Relaxed structures: TaNbN2

The amount of C in TaNbN2 was varied, by putting it in place of one N atom (next to 4 Nb and 2 Ta) in cells of 32, 16 and 8 atoms. In each cell the atoms and the lattice relaxed.

TaNbN2 (Pmm2), relaxed in LDA (VASP):
{"group": "Pmm2", "cell": {"a": 2.85, "b": 2.918, "c": 5.052}, "sites": [["N", "1a", 0, 0, 0.3365], ["N", "1b", 0, 0.5, 0.83], ["Nb", "1d", 0.5, 0.5, 0.1675], ["Ta", "1c", 0.5, 0, 0.666]]}

C substituting for N (next to 4 Nb and 2 Ta) in TaNbN2 (Pmm2), 6.25% C, relaxed in LDA (VASP):
{"group": "Fmm2", "cell": {"a": 11.388, "b": 11.684, "c": 10.131}, "sites": [["C", "4a", 0, 0, 0.1676], ["N", "4a", 0, 0, 0.6686], ["N", "8b", 0.25, 0.25, 0.1691], ["N", "8c", 0, 0.1253, 0.416], ["N", "8c", 0, 0.1253, 0.9144], ["N", "8c", 0, 0.2495, 0.6683], ["N", "8d", 0.2495, 0, 0.6684], ["N", "16e", 0.2499, 0.1252, 0.9146], ["Nb", "16e", 0.1249, 0.1251, 0.0835], ["Nb", "16e", 0.125, 0.1249, 0.5839], ["Ta", "8d", 0.1247, 0, 0.333], ["Ta", "8d", 0.125, 0, 0.833], ["Ta", "16e", 0.125, 0.2498, 0.3328]]}

C substituting for N (next to 4 Nb and 2 Ta) in TaNbN2 (Pmm2), 12.5% C, relaxed in LDA (VASP):
{"group": "Fmm2", "cell": {"a": 5.855, "b": 11.378, "c": 10.148}, "sites": [["C", "4a", 0, 0, 0.8326], ["N", "4a", 0, 0, 0.3316], ["N", "8b", 0.25, 0.25, 0.0858], ["N", "8c", 0, 0.2498, 0.8309], ["N", "8d", 0.2497, 0, 0.0847], ["Nb", "16e", 0.2499, 0.1248, 0.9162], ["Ta", "8c", 0, 0.1246, 0.6672], ["Ta", "8c", 0, 0.125, 0.167]]}

C substituting for N (next to 4 Nb and 2 Ta) in TaNbN2 (Pmm2), 25% C, relaxed in LDA (VASP):
8
Lattice="-2.8404 2.9386 0 -2.8404 -2.9386 0 2.8404 0 5.096" pbc="T T T"
Nb -1.42 -1.469 0.854
Nb -1.42 1.469 0.854
N -2.84 0 1.715
C 0 0 1.723
Ta -1.415 0 3.392
Ta 1.415 0 3.392
N 0 -1.452 4.227
N 0 1.452 4.227
